Relaxed structures: Pb4CdSTe4

Shear strain was applied to Pb4CdSTe4 between [11-20] and [1-100]. The strain is the decrease of the right angle between them, in hundredths of a radian. Indices refer to the conventional cell of the ordered crystal (R3m). Only the atoms relaxed in the strained cells.

Pb4CdSTe4 (R3m), relaxed in HSE06 (our DFT code):
{"group": "R3m", "cell": {"a": 4.469, "c": 54.557}, "sites": [["Cd", "3a", 0, 0, 0.2976], ["Pb", "3a", 0, 0, 0.1015], ["Pb", "3a", 0, 0, 0.5063], ["Pb", "3a", 0, 0, 0.6972], ["Pb", "3a", 0, 0, 0.8976], ["S", "3a", 0, 0, 0.2018], ["Te", "3a", 0, 0, 0.3993], ["Te", "3a", 0, 0, 0.6006], ["Te", "3a", 0, 0, 0.8037], ["Te", "3a", 0, 0, 0.9945]]}

Pb4CdSTe4 (R3m), relaxed in r2SCAN+rVV10 (our DFT code):
{"group": "R3m", "cell": {"a": 4.451, "c": 54.304}, "sites": [["Cd", "3a", 0, 0, 0.7026], ["Pb", "3a", 0, 0, 0.1026], ["Pb", "3a", 0, 0, 0.3029], ["Pb", "3a", 0, 0, 0.4935], ["Pb", "3a", 0, 0, 0.8983], ["S", "3a", 0, 0, 0.7981], ["Te", "3a", 0, 0, 0.0057], ["Te", "3a", 0, 0, 0.1961], ["Te", "3a", 0, 0, 0.3995], ["Te", "3a", 0, 0, 0.6007]]}

Pb4CdSTe4 (R3m), relaxed in HSE12s+SOC (our DFT code):
{"group": "R3m", "cell": {"a": 4.46, "c": 54.472}, "sites": [["Cd", "3a", 0, 0, 0.2977], ["Pb", "3a", 0, 0, 0.102], ["Pb", "3a", 0, 0, 0.5064], ["Pb", "3a", 0, 0, 0.6975], ["Pb", "3a", 0, 0, 0.8975], ["S", "3a", 0, 0, 0.2015], ["Te", "3a", 0, 0, 0.3992], ["Te", "3a", 0, 0, 0.6003], ["Te", "3a", 0, 0, 0.8036], ["Te", "3a", 0, 0, 0.9943]]}

Pb4CdSTe4 (R3m), relaxed in rev-vdW-DF2 (CP2K):
{"group": "R3m", "cell": {"a": 4.525, "c": 55.273}, "sites": [["Cd", "3a", 0, 0, 0.7025], ["Pb", "3a", 0, 0, 0.1024], ["Pb", "3a", 0, 0, 0.3029], ["Pb", "3a", 0, 0, 0.4936], ["Pb", "3a", 0, 0, 0.8985], ["S", "3a", 0, 0, 0.798], ["Te", "3a", 0, 0, 0.006], ["Te", "3a", 0, 0, 0.1962], ["Te", "3a", 0, 0, 0.399], ["Te", "3a", 0, 0, 0.6008]]}

Pb4CdSTe4 (R3m), +1.2% shear strain between [11-20] and [1-100], relaxed in HSE06 (our DFT code):
10
Lattice="2.2577 3.8836 0 4.469 0.0268 0 -2.2267 1.2767 -18.1854" pbc="T T T"
Pb 2.25 3.883 -16.518
Te 0.006 2.582 -14.589
Pb 2.241 1.302 -12.645
Te 2.271 3.886 -10.714
Pb 4.485 2.603 -8.75
S 2.281 1.308 -7.18
Pb 2.227 3.879 -5.582
Te 4.53 2.609 -3.607
Cd 2.228 1.3 -1.946
Te 2.223 3.885 -0.303

Pb4CdSTe4 (R3m), +1.2% shear strain between [11-20] and [1-100], relaxed in r2SCAN (our DFT code):
10
Lattice="2.2623 3.8915 0 4.478 0.0269 0 -2.2313 1.2793 -18.2356" pbc="T T T"
Pb 2.255 3.892 -16.566
Te 0.004 2.586 -14.628
Pb 2.247 1.306 -12.676
Te 2.271 3.893 -10.731
Pb 4.501 2.611 -8.77
S 2.274 1.308 -7.193
Pb 2.243 3.889 -5.607
Te 4.529 2.614 -3.621
Cd 2.239 1.305 -1.961
Te 2.23 3.892 -0.308

Pb4CdSTe4 (R3m), +1.2% shear strain between [11-20] and [1-100], relaxed in HSE12s+SOC (our DFT code):
10
Lattice="2.2529 3.8754 0 4.4595 0.0268 0 -2.222 1.274 -18.149" pbc="T T T"
Pb 2.221 3.851 -16.444
Te 0.04 2.6 -14.59
Pb 2.196 1.266 -12.581
Te 2.31 3.901 -10.723
Pb 4.392 2.545 -8.707
S 2.35 1.341 -7.21
Pb 2.175 3.864 -5.557
Te 4.591 2.634 -3.641
Cd 2.18 1.279 -1.884
Te -0.018 0.026 -0.334

Pb4CdSTe4 (R3m), +1.2% shear strain between [11-20] and [1-100], relaxed in rev-vdW-DF2 (CP2K):
10
Lattice="2.2862 3.9327 0 4.5254 0.0272 0 -2.2548 1.2928 -18.4247" pbc="T T T"
Pb 2.281 3.933 -16.744
Te 0.005 2.613 -14.784
Pb 2.272 1.32 -12.813
Te 2.292 3.933 -10.844
Pb 4.549 2.639 -8.861
S 2.291 1.321 -7.263
Pb 2.274 3.931 -5.659
Te 4.571 2.641 -3.633
Cd 2.263 1.318 -1.979
Te 2.256 3.933 -0.331

Pb4CdSTe4 (R3m), +2.4% shear strain between [11-20] and [1-100], relaxed in HSE06 (our DFT code):
10
Lattice="2.2809 3.897 0 4.469 0.0536 0 -2.219 1.2633 -18.1854" pbc="T T T"
Pb 2.255 3.889 -16.504
Te 0.021 2.594 -14.601
Pb 2.244 1.31 -12.634
Te 2.32 3.914 -10.73
Pb 4.495 2.613 -8.741
S 2.34 1.345 -7.203
Pb 2.225 3.878 -5.571
Te 4.594 2.65 -3.622
Cd 2.192 1.288 -1.915
Te 6.686 3.961 -0.312

Pb4CdSTe4 (R3m), +2.4% shear strain between [11-20] and [1-100], relaxed in PBEsol (our DFT code):
10
Lattice="2.2561 3.8546 0 4.4203 0.053 0 -2.1948 1.2495 -17.9539" pbc="T T T"
Pb 2.241 3.855 -16.318
Te 0.012 2.553 -14.405
Pb 2.226 1.303 -12.477
Te 2.265 3.856 -10.558
Pb 4.47 2.605 -8.619
S 2.256 1.304 -7.076
Pb 2.245 3.851 -5.526
Te 4.494 2.607 -3.558
Cd 2.216 1.301 -1.937
Te 2.209 3.854 -0.318

Pb4CdSTe4 (R3m), +2.4% shear strain between [11-20] and [1-100], relaxed in r2SCAN (our DFT code):
10
Lattice="2.2856 3.905 0 4.478 0.0537 0 -2.2235 1.2658 -18.2356" pbc="T T T"
Pb 2.267 3.901 -16.556
Te 0.018 2.595 -14.634
Pb 2.251 1.315 -12.669
Te 2.315 3.917 -10.742
Pb 4.507 2.624 -8.765
S 2.332 1.339 -7.21
Pb 2.233 3.889 -5.599
Te 4.592 2.648 -3.63
Cd 2.216 1.302 -1.94
Te 6.703 3.966 -0.314

Pb4CdSTe4 (R3m), +2.4% shear strain between [11-20] and [1-100], relaxed in HSE12s+SOC (our DFT code):
10
Lattice="2.2761 3.8888 0 4.4595 0.0535 0 -2.2143 1.2606 -18.149" pbc="T T T"
Pb 2.228 3.849 -16.44
Te 0.044 2.611 -14.589
Pb 2.209 1.264 -12.581
Te 2.344 3.928 -10.725
Pb 4.431 2.552 -8.709
S 2.381 1.381 -7.215
Pb 2.208 3.86 -5.56
Te 4.634 2.686 -3.647
Cd 2.151 1.271 -1.874
Te 4.406 0.091 -0.33

Pb4CdSTe4 (R3m), +3.6% shear strain between [11-20] and [1-100], relaxed in HSE06 (our DFT code):
10
Lattice="2.3041 3.9104 0 4.469 0.0804 0 -2.2113 1.2499 -18.1854" pbc="T T T"
Pb 2.251 3.89 -16.488
Te 0.029 2.599 -14.611
Pb 2.254 1.32 -12.621
Te 2.362 3.94 -10.743
Pb 4.534 2.633 -8.73
S 2.386 1.38 -7.227
Pb 2.261 3.885 -5.564
Te 4.65 2.699 -3.648
Cd 2.136 1.267 -1.881
Te 6.672 4 -0.322

Pb4CdSTe4 (R3m), +3.6% shear strain between [11-20] and [1-100], relaxed in PBEsol (our DFT code):
10
Lattice="2.279 3.8678 0 4.4203 0.0796 0 -2.1872 1.2362 -17.9539" pbc="T T T"
Pb 2.257 3.869 -16.316
Te 0.019 2.554 -14.405
Pb 2.234 1.317 -12.476
Te 2.294 3.871 -10.56
Pb 4.494 2.631 -8.618
S 2.279 1.321 -7.081
Pb 2.262 3.86 -5.524
Te 4.529 2.636 -3.562
Cd 2.216 1.31 -1.933
Te 6.63 3.946 -0.317

Pb4CdSTe4 (R3m), +3.6% shear strain between [11-20] and [1-100], relaxed in r2SCAN (our DFT code):
10
Lattice="2.3088 3.9184 0 4.478 0.0806 0 -2.2157 1.2524 -18.2356" pbc="T T T"
Pb 2.267 3.906 -16.544
Te 0.03 2.603 -14.645
Pb 2.258 1.324 -12.659
Te 2.359 3.943 -10.755
Pb 4.534 2.639 -8.755
S 2.374 1.375 -7.229
Pb 2.26 3.891 -5.591
Te 4.642 2.695 -3.649
Cd 2.173 1.287 -1.912
Te 6.698 4.009 -0.323

Pb4CdSTe4 (R3m), +3.6% shear strain between [11-20] and [1-100], relaxed in r2SCAN+rVV10 (our DFT code):
10
Lattice="2.2948 3.8946 0 4.4509 0.0801 0 -2.2023 1.2448 -18.098" pbc="T T T"
Pb 2.269 3.894 -16.436
Te 0.022 2.576 -14.523
Pb 2.249 1.325 -12.572
Te 2.32 3.903 -10.654
Pb 4.521 2.643 -8.693
S 2.316 1.339 -7.151
Pb 2.26 3.879 -5.561
Te 4.577 2.658 -3.606
Cd 2.212 1.31 -1.932
Te 6.67 3.977 -0.313

Pb4CdSTe4 (R3m), +3.6% shear strain between [11-20] and [1-100], relaxed in HSE12s+SOC (our DFT code):
10
Lattice="2.2993 3.9022 0 4.4595 0.0803 0 -2.2066 1.2472 -18.149" pbc="T T T"
Pb 2.231 3.854 -16.432
Te 0.049 2.617 -14.591
Pb 2.218 1.268 -12.575
Te 2.378 3.949 -10.729
Pb 4.468 2.567 -8.708
S 2.412 1.41 -7.225
Pb 2.248 3.869 -5.561
Te 4.68 2.73 -3.662
Cd 2.117 1.269 -1.857
Te 4.374 0.123 -0.331

Pb4CdSTe4 (R3m), +3.6% shear strain between [11-20] and [1-100], relaxed in rev-vdW-DF2 (CP2K):
10
Lattice="2.3332 3.9598 0 4.5254 0.0815 0 -2.2392 1.2656 -18.4247" pbc="T T T"
Pb 2.304 3.952 -16.724
Te 0.026 2.621 -14.799
Pb 2.285 1.341 -12.795
Te 2.367 3.973 -10.861
Pb 4.59 2.682 -8.846
S 2.37 1.372 -7.294
Pb 2.293 3.942 -5.644
Te 4.672 2.716 -3.658
Cd 2.224 1.32 -1.941
Te 6.777 4.044 -0.348
